Relaxed structures: C2H8ClN5O

A uniaxial stress strained C2H8ClN5O along [001]. Positive strain is tensile. The atoms and the rest of the lattice relaxed, so that the only stress is the imposed one.

C2H8ClN5O (P-1), relaxed in r2SCAN+D3(BJ):
{"group": "P-1", "cell": {"a": 6.102, "b": 6.136, "c": 8.744, "alpha": 79.04, "beta": 82.84, "gamma": 85.33}, "sites": [["C", "2i", 0.2145, 0.6062, 0.7126], ["C", "2i", 0.246, 0.9035, 0.5274], ["Cl", "2i", 0.3, 0.213, 0.0834], ["H", "2i", 0.0563, 0.9752, 0.8521], ["H", "2i", 0.1971, 0.504, 0.828], ["H", "2i", 0.245, 0.236, 0.5215], ["H", "2i", 0.2656, 0.7052, 0.347], ["H", "2i", 0.2735, 0.1503, 0.3366], ["H", "2i", 0.2757, 0.5289, 0.1425], ["H", "2i", 0.3301, 0.9462, 0.8571], ["H", "2i", 0.3995, 0.7443, 0.101], ["N", "2i", 0.2066, 0.9858, 0.7865], ["N", "2i", 0.2218, 0.8342, 0.6853], ["N", "2i", 0.2336, 0.5341, 0.5811], ["N", "2i", 0.2539, 0.7205, 0.4656], ["N", "2i", 0.2572, 0.1127, 0.4563], ["O", "2i", 0.2719, 0.679, 0.1664]]}

C2H8ClN5O (P-1), relaxed in rVV10:
{"group": "P-1", "cell": {"a": 6.144, "b": 6.159, "c": 8.789, "alpha": 78.56, "beta": 82.63, "gamma": 84.96}, "sites": [["C", "2i", 0.2157, 0.5935, 0.7122], ["C", "2i", 0.2466, 0.8947, 0.5265], ["Cl", "2i", 0.2945, 0.2113, 0.0803], ["H", "2i", 0.0593, 0.9581, 0.8562], ["H", "2i", 0.1988, 0.4893, 0.828], ["H", "2i", 0.2449, 0.2298, 0.5202], ["H", "2i", 0.2656, 0.6987, 0.3445], ["H", "2i", 0.2716, 0.145, 0.3347], ["H", "2i", 0.275, 0.5256, 0.1387], ["H", "2i", 0.3347, 0.9347, 0.8564], ["H", "2i", 0.4055, 0.739, 0.0982], ["N", "2i", 0.2082, 0.9741, 0.7875], ["N", "2i", 0.224, 0.8225, 0.6852], ["N", "2i", 0.2336, 0.5227, 0.58], ["N", "2i", 0.2538, 0.712, 0.4639], ["N", "2i", 0.2569, 0.1058, 0.4551], ["O", "2i", 0.2744, 0.6763, 0.163]]}

C2H8ClN5O (P-1), relaxed in r2SCAN+D4:
{"group": "P-1", "cell": {"a": 6.125, "b": 6.145, "c": 8.753, "alpha": 79.07, "beta": 82.78, "gamma": 85.13}, "sites": [["C", "2i", 0.2145, 0.6068, 0.7118], ["C", "2i", 0.246, 0.9034, 0.5274], ["Cl", "2i", 0.2997, 0.2132, 0.0839], ["H", "2i", 0.0564, 0.9749, 0.852], ["H", "2i", 0.197, 0.5048, 0.8271], ["H", "2i", 0.2448, 0.2355, 0.5216], ["H", "2i", 0.2667, 0.7058, 0.3468], ["H", "2i", 0.2731, 0.15, 0.3369], ["H", "2i", 0.2773, 0.5291, 0.1426], ["H", "2i", 0.3293, 0.9456, 0.8569], ["H", "2i", 0.4014, 0.7434, 0.1009], ["N", "2i", 0.2062, 0.9854, 0.7864], ["N", "2i", 0.2217, 0.8342, 0.685], ["N", "2i", 0.2339, 0.5348, 0.5805], ["N", "2i", 0.2542, 0.7209, 0.4654], ["N", "2i", 0.2572, 0.1124, 0.4565], ["O", "2i", 0.2743, 0.679, 0.1664]]}

C2H8ClN5O (P-1), relaxed in HSE06+D3(BJ):
{"group": "P-1", "cell": {"a": 6.173, "b": 6.277, "c": 8.739, "alpha": 82.74, "beta": 78.76, "gamma": 86.01}, "sites": [["C", "2i", 0.1162, 0.7551, 0.4702], ["C", "2i", 0.4145, 0.7867, 0.2873], ["Cl", "2i", 0.2078, 0.3015, 0.0852], ["H", "2i", 0.062, 0.945, 0.1427], ["H", "2i", 0.0737, 0.6778, 0.1414], ["H", "2i", 0.1319, 0.2729, 0.3397], ["H", "2i", 0.2138, 0.2435, 0.5247], ["H", "2i", 0.2647, 0.5882, 0.8985], ["H", "2i", 0.3083, 0.729, 0.6522], ["H", "2i", 0.4805, 0.7095, 0.8572], ["H", "2i", 0.4815, 0.195, 0.8278], ["N", "2i", 0.0427, 0.8001, 0.2097], ["N", "2i", 0.0923, 0.2555, 0.4595], ["N", "2i", 0.1884, 0.78, 0.3127], ["N", "2i", 0.2961, 0.7457, 0.5329], ["N", "2i", 0.4822, 0.7659, 0.4193], ["O", "2i", 0.3328, 0.7107, 0.8322]]}

C2H8ClN5O (P-1), -1.5% uniaxial strain along [001], relaxed in r2SCAN+D3(BJ):
{"group": "P-1", "cell": {"a": 6.122, "b": 6.167, "c": 8.61, "alpha": 79.39, "beta": 83.7, "gamma": 85.55}, "sites": [["C", "2i", 0.213, 0.6081, 0.7149], ["C", "2i", 0.2453, 0.903, 0.5281], ["Cl", "2i", 0.3004, 0.2127, 0.0825], ["H", "2i", 0.0533, 0.9738, 0.8558], ["H", "2i", 0.1949, 0.5068, 0.8316], ["H", "2i", 0.2442, 0.2332, 0.5239], ["H", "2i", 0.2664, 0.7053, 0.3446], ["H", "2i", 0.2742, 0.1488, 0.336], ["H", "2i", 0.2759, 0.5281, 0.1398], ["H", "2i", 0.3256, 0.951, 0.8627], ["H", "2i", 0.4043, 0.7388, 0.0983], ["N", "2i", 0.2023, 0.9867, 0.7901], ["N", "2i", 0.2201, 0.8346, 0.6879], ["N", "2i", 0.2333, 0.5357, 0.5815], ["N", "2i", 0.2541, 0.7207, 0.465], ["N", "2i", 0.2567, 0.1109, 0.4573], ["O", "2i", 0.274, 0.6787, 0.1617]]}

C2H8ClN5O (P-1), -1.5% uniaxial strain along [001], relaxed in rVV10:
{"group": "P-1", "cell": {"a": 6.175, "b": 6.188, "c": 8.655, "alpha": 79.0, "beta": 83.93, "gamma": 85.94}, "sites": [["C", "2i", 0.2124, 0.5919, 0.7157], ["C", "2i", 0.2452, 0.8907, 0.5287], ["Cl", "2i", 0.2991, 0.2078, 0.0806], ["H", "2i", 0.0536, 0.95, 0.8606], ["H", "2i", 0.1944, 0.4885, 0.8325], ["H", "2i", 0.2437, 0.2236, 0.5241], ["H", "2i", 0.2667, 0.6951, 0.3437], ["H", "2i", 0.2734, 0.1397, 0.3358], ["H", "2i", 0.2788, 0.5214, 0.1371], ["H", "2i", 0.3265, 0.9392, 0.8635], ["H", "2i", 0.4086, 0.7347, 0.0974], ["N", "2i", 0.2003, 0.9716, 0.7924], ["N", "2i", 0.2205, 0.8196, 0.6891], ["N", "2i", 0.2325, 0.5207, 0.5816], ["N", "2i", 0.2539, 0.7086, 0.4648], ["N", "2i", 0.2558, 0.1006, 0.4576], ["O", "2i", 0.277, 0.6728, 0.1599]]}

C2H8ClN5O (P-1), -1.5% uniaxial strain along [001], relaxed in r2SCAN+D4:
{"group": "P-1", "cell": {"a": 6.144, "b": 6.176, "c": 8.622, "alpha": 79.47, "beta": 83.69, "gamma": 85.42}, "sites": [["C", "2i", 0.2132, 0.6084, 0.7143], ["C", "2i", 0.2453, 0.9024, 0.5284], ["Cl", "2i", 0.301, 0.2124, 0.0833], ["H", "2i", 0.0525, 0.9732, 0.8553], ["H", "2i", 0.195, 0.5074, 0.8307], ["H", "2i", 0.2438, 0.2321, 0.5242], ["H", "2i", 0.2677, 0.7051, 0.3447], ["H", "2i", 0.2741, 0.1477, 0.3366], ["H", "2i", 0.2778, 0.528, 0.14], ["H", "2i", 0.3239, 0.9508, 0.8626], ["H", "2i", 0.405, 0.7387, 0.0983], ["N", "2i", 0.2011, 0.9862, 0.79], ["N", "2i", 0.2198, 0.8344, 0.6877], ["N", "2i", 0.2342, 0.536, 0.5811], ["N", "2i", 0.2549, 0.7205, 0.465], ["N", "2i", 0.2563, 0.11, 0.4577], ["O", "2i", 0.2758, 0.6784, 0.162]]}

C2H8ClN5O (P-1), -1.5% uniaxial strain along [001], relaxed in HSE06+D3(BJ):
{"group": "P-1", "cell": {"a": 6.201, "b": 6.31, "c": 8.598, "alpha": 83.92, "beta": 79.28, "gamma": 86.64}, "sites": [["C", "2i", 0.1162, 0.7562, 0.4683], ["C", "2i", 0.4116, 0.7891, 0.2841], ["Cl", "2i", 0.206, 0.3052, 0.085], ["H", "2i", 0.0627, 0.9515, 0.1396], ["H", "2i", 0.0662, 0.6873, 0.1335], ["H", "2i", 0.1302, 0.2747, 0.3403], ["H", "2i", 0.2117, 0.2424, 0.5281], ["H", "2i", 0.2687, 0.5848, 0.9], ["H", "2i", 0.3084, 0.7269, 0.6533], ["H", "2i", 0.4823, 0.7074, 0.8589], ["H", "2i", 0.4855, 0.1917, 0.8322], ["N", "2i", 0.0405, 0.8078, 0.2051], ["N", "2i", 0.0909, 0.2545, 0.4615], ["N", "2i", 0.1868, 0.7834, 0.3092], ["N", "2i", 0.2956, 0.7446, 0.5324], ["N", "2i", 0.4801, 0.7657, 0.4179], ["O", "2i", 0.3338, 0.7086, 0.8356]]}

C2H8ClN5O (P-1), -3% uniaxial strain along [001], relaxed in r2SCAN+D3(BJ):
{"group": "P-1", "cell": {"a": 6.166, "b": 6.209, "c": 8.482, "alpha": 79.73, "beta": 85.09, "gamma": 86.39}, "sites": [["C", "2i", 0.2115, 0.601, 0.7171], ["C", "2i", 0.2438, 0.894, 0.5296], ["Cl", "2i", 0.3051, 0.2088, 0.0825], ["H", "2i", 0.0499, 0.9544, 0.8618], ["H", "2i", 0.1929, 0.5003, 0.8347], ["H", "2i", 0.242, 0.2213, 0.5278], ["H", "2i", 0.2673, 0.6984, 0.3426], ["H", "2i", 0.2744, 0.1395, 0.337], ["H", "2i", 0.2803, 0.523, 0.1367], ["H", "2i", 0.3197, 0.9514, 0.8672], ["H", "2i", 0.4062, 0.7339, 0.0962], ["N", "2i", 0.1944, 0.9771, 0.7944], ["N", "2i", 0.2175, 0.8258, 0.6909], ["N", "2i", 0.2338, 0.5293, 0.5817], ["N", "2i", 0.2542, 0.1008, 0.4594], ["N", "2i", 0.2547, 0.7132, 0.4648], ["O", "2i", 0.2762, 0.6737, 0.1571]]}

C2H8ClN5O (P-1), -3% uniaxial strain along [001], relaxed in rVV10:
{"group": "P-1", "cell": {"a": 6.19, "b": 6.225, "c": 8.526, "alpha": 79.57, "beta": 84.89, "gamma": 86.52}, "sites": [["C", "2i", 0.2122, 0.5926, 0.7177], ["C", "2i", 0.2445, 0.8881, 0.5294], ["Cl", "2i", 0.304, 0.2051, 0.0802], ["H", "2i", 0.0478, 0.9469, 0.863], ["H", "2i", 0.1938, 0.4909, 0.8356], ["H", "2i", 0.2431, 0.2184, 0.5264], ["H", "2i", 0.268, 0.6928, 0.3414], ["H", "2i", 0.2746, 0.1348, 0.3354], ["H", "2i", 0.2787, 0.5178, 0.1348], ["H", "2i", 0.3188, 0.9482, 0.868], ["H", "2i", 0.4064, 0.731, 0.0933], ["N", "2i", 0.1931, 0.9724, 0.795], ["N", "2i", 0.2184, 0.8188, 0.6914], ["N", "2i", 0.2345, 0.5208, 0.5818], ["N", "2i", 0.2542, 0.0962, 0.4585], ["N", "2i", 0.2557, 0.7067, 0.4642], ["O", "2i", 0.2753, 0.6699, 0.1555]]}

C2H8ClN5O (P-1), -3% uniaxial strain along [001], relaxed in r2SCAN+D4:
{"group": "P-1", "cell": {"a": 6.19, "b": 6.213, "c": 8.493, "alpha": 79.79, "beta": 85.05, "gamma": 86.34}, "sites": [["C", "2i", 0.2111, 0.6027, 0.7166], ["C", "2i", 0.2435, 0.8949, 0.5298], ["Cl", "2i", 0.3057, 0.2087, 0.0832], ["H", "2i", 0.0497, 0.9564, 0.8611], ["H", "2i", 0.1922, 0.5021, 0.834], ["H", "2i", 0.2417, 0.2219, 0.5279], ["H", "2i", 0.2674, 0.6993, 0.3428], ["H", "2i", 0.2744, 0.14, 0.3374], ["H", "2i", 0.2816, 0.5231, 0.1372], ["H", "2i", 0.3185, 0.952, 0.867], ["H", "2i", 0.4069, 0.734, 0.0965], ["N", "2i", 0.1939, 0.9784, 0.7942], ["N", "2i", 0.2168, 0.8272, 0.6907], ["N", "2i", 0.2333, 0.5308, 0.5815], ["N", "2i", 0.2541, 0.1015, 0.4597], ["N", "2i", 0.2545, 0.7143, 0.4648], ["O", "2i", 0.2775, 0.6738, 0.1575]]}

C2H8ClN5O (P-1), -3% uniaxial strain along [001], relaxed in HSE06+D3(BJ):
{"group": "P-1", "cell": {"a": 6.234, "b": 6.324, "c": 8.468, "alpha": 84.36, "beta": 79.88, "gamma": 86.81}, "sites": [["C", "2i", 0.1144, 0.7568, 0.4691], ["C", "2i", 0.4062, 0.7894, 0.2831], ["Cl", "2i", 0.2067, 0.3051, 0.0832], ["H", "2i", 0.0574, 0.9519, 0.1372], ["H", "2i", 0.0585, 0.689, 0.1304], ["H", "2i", 0.1298, 0.2752, 0.3382], ["H", "2i", 0.211, 0.2421, 0.5289], ["H", "2i", 0.2717, 0.5855, 0.9038], ["H", "2i", 0.307, 0.7288, 0.657], ["H", "2i", 0.4818, 0.7107, 0.8623], ["H", "2i", 0.4927, 0.1914, 0.8344], ["N", "2i", 0.0355, 0.8092, 0.2034], ["N", "2i", 0.0909, 0.2543, 0.4608], ["N", "2i", 0.183, 0.7843, 0.3081], ["N", "2i", 0.2935, 0.7448, 0.5344], ["N", "2i", 0.4757, 0.7658, 0.4187], ["O", "2i", 0.3324, 0.7121, 0.8416]]}

C2H8ClN5O (P-1), -4.5% uniaxial strain along [001], relaxed in r2SCAN+D3(BJ):
{"group": "P-1", "cell": {"a": 6.215, "b": 6.275, "c": 8.36, "alpha": 87.77, "beta": 79.85, "gamma": 85.68}, "sites": [["C", "2i", 0.1071, 0.7605, 0.4595], ["C", "2i", 0.3978, 0.8064, 0.2728], ["Cl", "2i", 0.2056, 0.3253, 0.0915], ["H", "2i", 0.0384, 0.7247, 0.1137], ["H", "2i", 0.0469, 0.9866, 0.1396], ["H", "2i", 0.1361, 0.2845, 0.3481], ["H", "2i", 0.2202, 0.2363, 0.5387], ["H", "2i", 0.2654, 0.5837, 0.8974], ["H", "2i", 0.3034, 0.7193, 0.6476], ["H", "2i", 0.4786, 0.6991, 0.8567], ["H", "2i", 0.4973, 0.8338, 0.1554], ["N", "2i", 0.0204, 0.8418, 0.1966], ["N", "2i", 0.0989, 0.2523, 0.4702], ["N", "2i", 0.1735, 0.8009, 0.2985], ["N", "2i", 0.2887, 0.7401, 0.5245], ["N", "2i", 0.4711, 0.7704, 0.408], ["O", "2i", 0.3275, 0.7065, 0.8366]]}

C2H8ClN5O (P-1), -4.5% uniaxial strain along [001], relaxed in r2SCAN+D4:
{"group": "P-1", "cell": {"a": 6.221, "b": 6.294, "c": 8.371, "alpha": 87.73, "beta": 79.9, "gamma": 85.85}, "sites": [["C", "2i", 0.1076, 0.7606, 0.4595], ["C", "2i", 0.3978, 0.806, 0.2731], ["Cl", "2i", 0.2053, 0.3254, 0.0919], ["H", "2i", 0.0398, 0.724, 0.1138], ["H", "2i", 0.0473, 0.9853, 0.1399], ["H", "2i", 0.1353, 0.2843, 0.3483], ["H", "2i", 0.2192, 0.2363, 0.5387], ["H", "2i", 0.2651, 0.5834, 0.8968], ["H", "2i", 0.3037, 0.7193, 0.6474], ["H", "2i", 0.4789, 0.6981, 0.8566], ["H", "2i", 0.4972, 0.8331, 0.1558], ["N", "2i", 0.0212, 0.8407, 0.1967], ["N", "2i", 0.0982, 0.2524, 0.4703], ["N", "2i", 0.1738, 0.8009, 0.2988], ["N", "2i", 0.2889, 0.7404, 0.5244], ["N", "2i", 0.4712, 0.7704, 0.4082], ["O", "2i", 0.328, 0.7059, 0.8363]]}

C2H8ClN5O (P-1), -4.5% uniaxial strain along [001], relaxed in HSE06+D3(BJ):
{"group": "P-1", "cell": {"a": 6.24, "b": 6.463, "c": 8.347, "alpha": 87.58, "beta": 79.95, "gamma": 87.38}, "sites": [["C", "2i", 0.1198, 0.7605, 0.4589], ["C", "2i", 0.4113, 0.8057, 0.2743], ["Cl", "2i", 0.2021, 0.3236, 0.0911], ["H", "2i", 0.0548, 0.7336, 0.1105], ["H", "2i", 0.0703, 0.9864, 0.1404], ["H", "2i", 0.1238, 0.2842, 0.349], ["H", "2i", 0.2054, 0.2374, 0.5398], ["H", "2i", 0.2711, 0.5741, 0.8972], ["H", "2i", 0.3117, 0.7142, 0.6476], ["H", "2i", 0.4852, 0.6894, 0.857], ["H", "2i", 0.4877, 0.1669, 0.8428], ["N", "2i", 0.0411, 0.844, 0.1949], ["N", "2i", 0.0853, 0.253, 0.4713], ["N", "2i", 0.1883, 0.8018, 0.2985], ["N", "2i", 0.2989, 0.7396, 0.5245], ["N", "2i", 0.481, 0.7687, 0.4098], ["O", "2i", 0.3359, 0.693, 0.8356]]}

C2H8ClN5O (P-1), -4.5% uniaxial strain along [001], other dimensions held, relaxed in r2SCAN+D3(BJ):
{"group": "P-1", "cell": {"a": 6.101, "b": 6.127, "c": 8.35, "alpha": 79.51, "beta": 82.97, "gamma": 85.24}, "sites": [["C", "2i", 0.2072, 0.6137, 0.7219], ["C", "2i", 0.2446, 0.9085, 0.5286], ["Cl", "2i", 0.3026, 0.2165, 0.0791], ["H", "2i", 0.0429, 0.9924, 0.8604], ["H", "2i", 0.1876, 0.5123, 0.8422], ["H", "2i", 0.2438, 0.2397, 0.5269], ["H", "2i", 0.2623, 0.5312, 0.1358], ["H", "2i", 0.2631, 0.7088, 0.3396], ["H", "2i", 0.2779, 0.1564, 0.3318], ["H", "2i", 0.3145, 0.9617, 0.8736], ["H", "2i", 0.4013, 0.7348, 0.0919], ["N", "2i", 0.1958, 0.9977, 0.7959], ["N", "2i", 0.2154, 0.8413, 0.6932], ["N", "2i", 0.2305, 0.5396, 0.5844], ["N", "2i", 0.2545, 0.7246, 0.4637], ["N", "2i", 0.2582, 0.1175, 0.4569], ["O", "2i", 0.2625, 0.6851, 0.1533]]}

C2H8ClN5O (P-1), -4.5% uniaxial strain along [001], other dimensions held, relaxed in rVV10:
{"group": "P-1", "cell": {"a": 6.14, "b": 6.149, "c": 8.393, "alpha": 79.06, "beta": 82.94, "gamma": 85.08}, "sites": [["C", "2i", 0.2092, 0.5965, 0.72], ["C", "2i", 0.2453, 0.8953, 0.5264], ["Cl", "2i", 0.2975, 0.2102, 0.0751], ["H", "2i", 0.0488, 0.9642, 0.8666], ["H", "2i", 0.1903, 0.4928, 0.8404], ["H", "2i", 0.2432, 0.2292, 0.5244], ["H", "2i", 0.2613, 0.698, 0.3358], ["H", "2i", 0.2631, 0.5232, 0.1305], ["H", "2i", 0.2752, 0.1467, 0.3289], ["H", "2i", 0.3229, 0.9502, 0.8685], ["H", "2i", 0.4032, 0.7293, 0.0888], ["N", "2i", 0.1974, 0.9817, 0.7955], ["N", "2i", 0.2186, 0.8252, 0.6918], ["N", "2i", 0.2303, 0.5239, 0.5817], ["N", "2i", 0.2542, 0.7117, 0.4607], ["N", "2i", 0.2575, 0.1062, 0.4545], ["O", "2i", 0.2629, 0.678, 0.1491]]}

C2H8ClN5O (P-1), -4.5% uniaxial strain along [001], other dimensions held, relaxed in r2SCAN+D4:
{"group": "P-1", "cell": {"a": 6.12, "b": 6.136, "c": 8.361, "alpha": 79.59, "beta": 83.03, "gamma": 85.27}, "sites": [["C", "2i", 0.2072, 0.6137, 0.7214], ["C", "2i", 0.2445, 0.9076, 0.529], ["Cl", "2i", 0.3033, 0.2159, 0.0799], ["H", "2i", 0.0423, 0.9901, 0.8605], ["H", "2i", 0.1873, 0.5126, 0.8414], ["H", "2i", 0.2434, 0.2384, 0.5272], ["H", "2i", 0.2641, 0.7084, 0.34], ["H", "2i", 0.2648, 0.5305, 0.1361], ["H", "2i", 0.2779, 0.1549, 0.3326], ["H", "2i", 0.3131, 0.9619, 0.8735], ["H", "2i", 0.4023, 0.7347, 0.0921], ["N", "2i", 0.1945, 0.9967, 0.796], ["N", "2i", 0.2151, 0.8407, 0.6932], ["N", "2i", 0.2308, 0.5396, 0.5842], ["N", "2i", 0.2548, 0.7241, 0.464], ["N", "2i", 0.2578, 0.1162, 0.4574], ["O", "2i", 0.2646, 0.6842, 0.1538]]}

C2H8ClN5O (P-1), -4.5% uniaxial strain along [001], other dimensions held, relaxed in HSE06+D3(BJ):
{"group": "P-1", "cell": {"a": 6.162, "b": 6.276, "c": 8.338, "alpha": 83.27, "beta": 79.28, "gamma": 86.51}, "sites": [["C", "2i", 0.1116, 0.7574, 0.4659], ["C", "2i", 0.4076, 0.7956, 0.2751], ["Cl", "2i", 0.2064, 0.3094, 0.0822], ["H", "2i", 0.0519, 0.9645, 0.1318], ["H", "2i", 0.0547, 0.7003, 0.121], ["H", "2i", 0.137, 0.2786, 0.3379], ["H", "2i", 0.2175, 0.2408, 0.5326], ["H", "2i", 0.2722, 0.5885, 0.9048], ["H", "2i", 0.306, 0.73, 0.6563], ["H", "2i", 0.4826, 0.7173, 0.8614], ["H", "2i", 0.4891, 0.183, 0.8447], ["N", "2i", 0.0314, 0.8176, 0.1971], ["N", "2i", 0.0968, 0.2552, 0.4628], ["N", "2i", 0.1816, 0.7886, 0.3018], ["N", "2i", 0.2926, 0.7445, 0.5316], ["N", "2i", 0.4774, 0.769, 0.413], ["O", "2i", 0.331, 0.7194, 0.8419]]}
